Relaxed structures: Cs2H2FCl3

In Cs2H2FCl3, every Cl atom was replaced by Br or I. Each began in the structure of Cs2H2FCl3, and the atoms and the lattice relaxed within its symmetry.

Cs2H2FCl3 (Fmm2), relaxed in HSE06 (our DFT code):
{"group": "Fmm2", "cell": {"a": 8.864, "b": 10.166, "c": 10.362}, "sites": [["Cl", "4a", 0, 0, 0.3812], ["Cl", "8c", 0, 0.1523, 0.7456], ["Cs", "8b", 0.25, 0.25, 0.4936], ["F", "4a", 0, 0, 0.1057], ["H", "4a", 0, 0, 0.1999], ["H", "4a", 0, 0, 0.7431]]}

Cs2H2FCl3 (Fmm2), relaxed in LDA (GPAW):
{"group": "Fmm2", "cell": {"a": 8.34, "b": 9.55, "c": 9.949}, "sites": [["Cl", "4a", 0, 0, 0.3744], ["Cl", "8c", 0, 0.162, 0.7491], ["Cs", "8b", 0.25, 0.25, 0.4996], ["F", "4a", 0, 0, 0.0936], ["H", "4a", 0, 0, 0.1966], ["H", "4a", 0, 0, 0.7462]]}

Cs2H2FCl3 (Fmm2), relaxed in vdW-DF3-opt2 (Quantum ESPRESSO):
{"group": "Fmm2", "cell": {"a": 8.56, "b": 9.877, "c": 10.177}, "sites": [["Cl", "4a", 0, 0, 0.3757], ["Cl", "8c", 0, 0.1577, 0.749], ["Cs", "8b", 0.25, 0.25, 0.499], ["F", "4a", 0, 0, 0.0958], ["H", "4a", 0, 0, 0.1944], ["H", "4a", 0, 0, 0.7462]]}

Cs2H2FCl3 (Fmm2), relaxed in rSCAN (VASP):
{"group": "Fmm2", "cell": {"a": 8.718, "b": 9.957, "c": 10.259}, "sites": [["Cl", "4a", 0, 0, 0.3758], ["Cl", "8c", 0, 0.1552, 0.7474], ["Cs", "8b", 0.25, 0.25, 0.4974], ["F", "4a", 0, 0, 0.1004], ["H", "4a", 0, 0, 0.1975], ["H", "4a", 0, 0, 0.7449]]}

Cs2H2FCl3 (Fmm2), relaxed in ωB97X (VASP):
{"group": "Fmm2", "cell": {"a": 8.663, "b": 9.947, "c": 10.258}, "sites": [["Cl", "4a", 0, 0, 0.3771], ["Cl", "8c", 0, 0.1549, 0.7483], ["Cs", "8b", 0.25, 0.25, 0.4983], ["F", "4a", 0, 0, 0.0981], ["H", "4a", 0, 0, 0.1939], ["H", "4a", 0, 0, 0.7457]]}

Cs2H2FCl3 (Fmm2), relaxed in optB88-vdW (SIESTA):
{"group": "Fmm2", "cell": {"a": 8.541, "b": 9.679, "c": 9.997}, "sites": [["Cl", "4a", 0, 0, 0.3738], ["Cl", "8c", 0, 0.1616, 0.7504], ["Cs", "8b", 0.25, 0.25, 0.0007], ["F", "4a", 0, 0, 0.0902], ["H", "4a", 0, 0, 0.1945], ["H", "4a", 0, 0, 0.7475]]}

Cs2H2FBr3 (Fmm2), relaxed in PBEsol (our DFT code):
{"group": "Fmm2", "cell": {"a": 9.014, "b": 10.405, "c": 10.645}, "sites": [["Br", "4a", 0, 0, 0.3841], ["Br", "8c", 0, 0.1634, 0.7466], ["Cs", "8b", 0.25, 0.25, 0.496], ["F", "4a", 0, 0, 0.1016], ["H", "4a", 0, 0, 0.1949], ["H", "4a", 0, 0, 0.7424]]}

Cs2H2FBr3 (Fmm2), relaxed in r2SCAN (our DFT code):
{"group": "Fmm2", "cell": {"a": 9.089, "b": 10.548, "c": 10.821}, "sites": [["Br", "4a", 0, 0, 0.3819], ["Br", "8c", 0, 0.1608, 0.748], ["Cs", "8b", 0.25, 0.25, 0.4977], ["F", "4a", 0, 0, 0.1007], ["H", "4a", 0, 0, 0.1905], ["H", "4a", 0, 0, 0.7436]]}

Cs2H2FBr3 (Fmm2), relaxed in LDA (GPAW):
{"group": "Fmm2", "cell": {"a": 8.654, "b": 10.068, "c": 10.445}, "sites": [["Br", "4a", 0, 0, 0.379], ["Br", "8c", 0, 0.168, 0.7498], ["Cs", "8b", 0.25, 0.25, 0.0004], ["F", "4a", 0, 0, 0.094], ["H", "4a", 0, 0, 0.1903], ["H", "4a", 0, 0, 0.7444]]}

Cs2H2FBr3 (Fmm2), relaxed in vdW-DF3-opt2 (Quantum ESPRESSO):
{"group": "Fmm2", "cell": {"a": 8.852, "b": 10.411, "c": 10.704}, "sites": [["Br", "4a", 0, 0, 0.3792], ["Br", "8c", 0, 0.1639, 0.7504], ["Cs", "8b", 0.25, 0.25, 0.0005], ["F", "4a", 0, 0, 0.0947], ["H", "4a", 0, 0, 0.187], ["H", "4a", 0, 0, 0.7457]]}

Cs2H2FBr3 (Fmm2), relaxed in rSCAN (VASP):
{"group": "Fmm2", "cell": {"a": 9.081, "b": 10.524, "c": 10.796}, "sites": [["Br", "4a", 0, 0, 0.3807], ["Br", "8c", 0, 0.1609, 0.7479], ["Cs", "8b", 0.25, 0.25, 0.4978], ["F", "4a", 0, 0, 0.1008], ["H", "4a", 0, 0, 0.1917], ["H", "4a", 0, 0, 0.7437]]}

Cs2H2FBr3 (Fmm2), relaxed in ωB97X (VASP):
{"group": "Fmm2", "cell": {"a": 8.994, "b": 10.524, "c": 10.801}, "sites": [["Br", "4a", 0, 0, 0.3817], ["Br", "8c", 0, 0.1603, 0.749], ["Cs", "8b", 0.25, 0.25, 0.4991], ["F", "4a", 0, 0, 0.0979], ["H", "4a", 0, 0, 0.1877], ["H", "4a", 0, 0, 0.7448]]}

Cs2H2FBr3 (Fmm2), relaxed in optB88-vdW (SIESTA):
{"group": "Fmm2", "cell": {"a": 8.763, "b": 10.215, "c": 10.512}, "sites": [["Br", "4a", 0, 0, 0.3756], ["Br", "8c", 0, 0.167, 0.7526], ["Cs", "8b", 0.25, 0.25, 0.0029], ["F", "4a", 0, 0, 0.0883], ["H", "4a", 0, 0, 0.1858], ["H", "4a", 0, 0, 0.7475]]}

Cs2H2FI3 (Fmm2), unstable to distortion according to a learned potential, relaxed in PBEsol (our DFT code):
{"group": "Fmm2", "cell": {"a": 9.522, "b": 11.22, "c": 11.383}, "sites": [["Cs", "8b", 0.25, 0.25, 0.4961], ["F", "4a", 0, 0, 0.1031], ["H", "4a", 0, 0, 0.1892], ["H", "4a", 0, 0, 0.7402], ["I", "4a", 0, 0, 0.39], ["I", "8c", 0, 0.1699, 0.7467]]}

Cs2H2FI3 (Fmm2), unstable to distortion according to a learned potential, relaxed in r2SCAN (our DFT code):
{"group": "Fmm2", "cell": {"a": 9.606, "b": 11.458, "c": 11.628}, "sites": [["Cs", "8b", 0.25, 0.25, 0.4973], ["F", "4a", 0, 0, 0.1028], ["H", "4a", 0, 0, 0.1853], ["H", "4a", 0, 0, 0.7414], ["I", "4a", 0, 0, 0.3884], ["I", "8c", 0, 0.1663, 0.7478]]}

Cs2H2FI3 (Fmm2), unstable to distortion according to a learned potential, relaxed in LDA (GPAW):
{"group": "Fmm2", "cell": {"a": 9.119, "b": 10.925, "c": 11.175}, "sites": [["Cs", "8b", 0.25, 0.25, 0], ["F", "4a", 0, 0, 0.097], ["H", "4a", 0, 0, 0.1856], ["H", "4a", 0, 0, 0.7407], ["I", "4a", 0, 0, 0.3863], ["I", "8c", 0, 0.1737, 0.7493]]}

Cs2H2FI3 (Fmm2), unstable to distortion according to a learned potential, relaxed in vdW-DF3-opt2 (Quantum ESPRESSO):
{"group": "Fmm2", "cell": {"a": 9.261, "b": 11.27, "c": 11.473}, "sites": [["Cs", "8b", 0.25, 0.25, 0.0014], ["F", "4a", 0, 0, 0.0951], ["H", "4a", 0, 0, 0.18], ["H", "4a", 0, 0, 0.7436], ["I", "4a", 0, 0, 0.3844], ["I", "8c", 0, 0.1698, 0.7512]]}

Cs2H2FI3 (Fmm2), unstable to distortion according to a learned potential, relaxed in rSCAN (VASP):
{"group": "Fmm2", "cell": {"a": 9.637, "b": 11.458, "c": 11.61}, "sites": [["Cs", "8b", 0.25, 0.25, 0.4968], ["F", "4a", 0, 0, 0.104], ["H", "4a", 0, 0, 0.1874], ["H", "4a", 0, 0, 0.7411], ["I", "4a", 0, 0, 0.3876], ["I", "8c", 0, 0.1663, 0.7472]]}

Cs2H2FI3 (Fmm2), unstable to distortion according to a learned potential, relaxed in ωB97X (VASP):
{"group": "Fmm2", "cell": {"a": 9.464, "b": 11.476, "c": 11.62}, "sites": [["Cs", "8b", 0.25, 0.25, 0.4988], ["F", "4a", 0, 0, 0.1], ["H", "4a", 0, 0, 0.1825], ["H", "4a", 0, 0, 0.7427], ["I", "4a", 0, 0, 0.3879], ["I", "8c", 0, 0.165, 0.7487]]}

Cs2H2FI3 (Fmm2), unstable to distortion according to a learned potential, relaxed in optB88-vdW (SIESTA):
{"group": "Fmm2", "cell": {"a": 8.977, "b": 11.071, "c": 11.374}, "sites": [["Cs", "8b", 0.25, 0.25, 0.0055], ["F", "4a", 0, 0, 0.0878], ["H", "4a", 0, 0, 0.1762], ["H", "4a", 0, 0, 0.7463], ["I", "4a", 0, 0, 0.3774], ["I", "8c", 0, 0.1724, 0.7548]]}

Cs2H2FBr3 (Fmm2), held on the lattice of Cs2H2FCl3, relaxed in HSE06 (our DFT code):
{"group": "Fmm2", "cell": {"a": 8.864, "b": 10.166, "c": 10.363}, "sites": [["Br", "4a", 0, 0, 0.3818], ["Br", "8c", 0, 0.1649, 0.7509], ["Cs", "8b", 0.25, 0.25, 0.0014], ["F", "4a", 0, 0, 0.0913], ["H", "4a", 0, 0, 0.1847], ["H", "4a", 0, 0, 0.7458]]}

Cs2H2FBr3 (Fmm2), held on the lattice of Cs2H2FCl3, relaxed in PBEsol (our DFT code):
{"group": "Fmm2", "cell": {"a": 8.663, "b": 9.914, "c": 10.149}, "sites": [["Br", "4a", 0, 0, 0.3804], ["Br", "8c", 0, 0.1694, 0.7518], ["Cs", "8b", 0.25, 0.25, 0.0027], ["F", "4a", 0, 0, 0.0875], ["H", "4a", 0, 0, 0.1859], ["H", "4a", 0, 0, 0.7453]]}

Cs2H2FBr3 (Fmm2), held on the lattice of Cs2H2FCl3, relaxed in r2SCAN (our DFT code):
{"group": "Fmm2", "cell": {"a": 8.751, "b": 10.005, "c": 10.289}, "sites": [["Br", "4a", 0, 0, 0.3782], ["Br", "8c", 0, 0.1673, 0.7531], ["Cs", "8b", 0.25, 0.25, 0.0044], ["F", "4a", 0, 0, 0.0867], ["H", "4a", 0, 0, 0.1817], ["H", "4a", 0, 0, 0.7466]]}

Cs2H2FBr3 (Fmm2), held on the lattice of Cs2H2FCl3, relaxed in LDA (GPAW):
{"group": "Fmm2", "cell": {"a": 8.34, "b": 9.55, "c": 9.949}, "sites": [["Br", "4a", 0, 0, 0.3767], ["Br", "8c", 0, 0.1742, 0.7548], ["Cs", "8b", 0.25, 0.25, 0.0065], ["F", "4a", 0, 0, 0.0809], ["H", "4a", 0, 0, 0.1827], ["H", "4a", 0, 0, 0.7453]]}

Cs2H2FBr3 (Fmm2), held on the lattice of Cs2H2FCl3, relaxed in vdW-DF3-opt2 (Quantum ESPRESSO):
{"group": "Fmm2", "cell": {"a": 8.561, "b": 9.877, "c": 10.176}, "sites": [["Br", "4a", 0, 0, 0.377], ["Br", "8c", 0, 0.1702, 0.7548], ["Cs", "8b", 0.25, 0.25, 0.0063], ["F", "4a", 0, 0, 0.0821], ["H", "4a", 0, 0, 0.1797], ["H", "4a", 0, 0, 0.7472]]}

Cs2H2FBr3 (Fmm2), held on the lattice of Cs2H2FCl3, relaxed in rSCAN (VASP):
{"group": "Fmm2", "cell": {"a": 8.717, "b": 9.957, "c": 10.259}, "sites": [["Br", "4a", 0, 0, 0.3767], ["Br", "8c", 0, 0.1677, 0.7533], ["Cs", "8b", 0.25, 0.25, 0.0047], ["F", "4a", 0, 0, 0.0862], ["H", "4a", 0, 0, 0.1824], ["H", "4a", 0, 0, 0.7469]]}

Cs2H2FBr3 (Fmm2), held on the lattice of Cs2H2FCl3, relaxed in ωB97X (VASP):
{"group": "Fmm2", "cell": {"a": 8.664, "b": 9.947, "c": 10.259}, "sites": [["Br", "4a", 0, 0, 0.3774], ["Br", "8c", 0, 0.167, 0.7541], ["Cs", "8b", 0.25, 0.25, 0.0058], ["F", "4a", 0, 0, 0.084], ["H", "4a", 0, 0, 0.1791], ["H", "4a", 0, 0, 0.7479]]}

Cs2H2FBr3 (Fmm2), held on the lattice of Cs2H2FCl3, relaxed in optB88-vdW (SIESTA):
{"group": "Fmm2", "cell": {"a": 8.54, "b": 9.68, "c": 9.998}, "sites": [["Br", "4a", 0, 0, 0.376], ["Br", "8c", 0, 0.1731, 0.7558], ["Cs", "8b", 0.25, 0.25, 0.0076], ["F", "4a", 0, 0, 0.0779], ["H", "4a", 0, 0, 0.1809], ["H", "4a", 0, 0, 0.7468]]}
